Relaxed structures: MgO

In MgO, every O atom was replaced by S or Se. Each began in the structure of MgO, and the atoms and the lattice relaxed within its symmetry.

MgO (Fm-3m), relaxed in PBEsol+D3(BJ) (SIESTA):
{"group": "Fm-3m", "cell": {"a": 4.202}, "sites": [["Mg", "4a", 0, 0, 0], ["O", "4b", 0, 0, 0.5]]}

MgS (Fm-3m), relaxed in PBEsol+D3(BJ) (SIESTA):
{"group": "Fm-3m", "cell": {"a": 5.144}, "sites": [["Mg", "4a", 0, 0, 0], ["S", "4b", 0, 0, 0.5]]}

MgSe (Fm-3m), relaxed in PBEsol+D3(BJ) (SIESTA):
{"group": "Fm-3m", "cell": {"a": 5.419}, "sites": [["Mg", "4a", 0, 0, 0], ["Se", "4b", 0, 0, 0.5]]}
